Relaxed structures: Zn2C

Films of Zn2C with (001) faces were cut to different thicknesses. Each has the bulk's composition, and bare surfaces. The in-plane lattice was held at the bulk's, and all atoms relaxed.

Zn2C (P42/mnm), relaxed in PBEsol (GPAW):
{"group": "P4_2/mnm", "cell": {"a": 4.722, "c": 3.275}, "sites": [["C", "2a", 0, 0, 0], ["Zn", "4g", 0.1996, 0.1996, 0.5]]}

The (001) surface of Zn2C (P42/mnm), 4.9 Å film, relaxed in r2SCAN (VASP):
9
Lattice="4.7525 0 0 0 4.753 0 0 0 16.2792" pbc="T T F"
C 2.376 2.377 6.558
Zn 1.015 1.067 6.683
Zn 3.737 3.686 6.683
C 0 0 8.14
Zn 3.324 1.388 8.14
Zn 1.428 3.365 8.14
Zn 1.015 1.067 9.597
Zn 3.737 3.686 9.597
C 2.376 2.377 9.722

The (001) surface of Zn2C (P42/mnm), 4.9 Å film, relaxed in PBEsol (GPAW):
9
Lattice="4.7215 0 0 0 4.7221 0 0 0 16.2792" pbc="T T F"
C 2.361 2.361 6.592
Zn 1.016 1.032 6.691
Zn 3.705 3.69 6.691
C 0 0 8.14
Zn 3.323 1.386 8.14
Zn 1.399 3.336 8.14
Zn 1.016 1.032 9.589
Zn 3.705 3.69 9.589
C 2.361 2.361 9.687

The (001) surface of Zn2C (P42/mnm), 6.6 Å film, relaxed in r2SCAN (VASP):
12
Lattice="4.7528 0 0 0 4.7528 0 0 0 17.9188" pbc="T T F"
Zn 1.036 1.036 6.602
C 2.376 2.376 6.609
Zn 3.717 3.717 6.602
C 0 0 7.981
Zn 3.335 1.417 8.126
Zn 1.417 3.335 8.126
Zn 0.959 0.959 9.792
Zn 3.794 3.794 9.792
C 2.376 2.376 9.938
C 0 0 11.31
Zn 3.412 1.341 11.317
Zn 1.341 3.412 11.317

The (001) surface of Zn2C (P42/mnm), 6.6 Å film, relaxed in PBEsol (GPAW):
12
Lattice="4.7215 0 0 0 4.7221 0 0 0 17.9188" pbc="T T F"
Zn 1.03 1.03 6.629
C 2.361 2.361 6.625
Zn 3.692 3.692 6.629
C 0 0 7.992
Zn 3.309 1.412 8.161
Zn 1.412 3.31 8.161
Zn 0.949 0.949 9.758
Zn 3.773 3.773 9.758
C 2.361 2.361 9.927
C 0 0 11.294
Zn 3.39 1.331 11.29
Zn 1.331 3.391 11.29

The (001) surface of Zn2C (P42/mnm), 8.2 Å film, relaxed in r2SCAN (VASP):
15
Lattice="4.7528 0 0 0 4.7528 0 0 0 19.5584" pbc="T T F"
C 2.376 2.376 6.591
Zn 1.035 1.035 6.664
Zn 3.718 3.718 6.664
C 0 0 8.084
Zn 3.336 1.417 8.137
Zn 1.417 3.336 8.137
Zn 0.954 0.954 9.779
C 2.376 2.376 9.779
Zn 3.799 3.799 9.779
Zn 3.336 1.417 11.422
Zn 1.417 3.336 11.422
C 0 0 11.474
Zn 1.035 1.035 12.894
Zn 3.718 3.718 12.894
C 2.376 2.376 12.967

The (001) surface of Zn2C (P42/mnm), 8.2 Å film, relaxed in PBEsol (GPAW):
15
Lattice="4.7215 0 0 0 4.7221 0 0 0 19.5584" pbc="T T F"
C 2.361 2.361 6.597
Zn 1.028 1.028 6.692
Zn 3.694 3.694 6.692
C 0 0 8.101
Zn 3.314 1.408 8.148
Zn 1.408 3.314 8.148
Zn 0.947 0.947 9.779
C 2.361 2.361 9.779
Zn 3.775 3.775 9.779
Zn 3.314 1.408 11.411
Zn 1.408 3.314 11.411
C 0 0 11.457
Zn 1.028 1.028 12.866
Zn 3.694 3.694 12.866
C 2.361 2.361 12.962
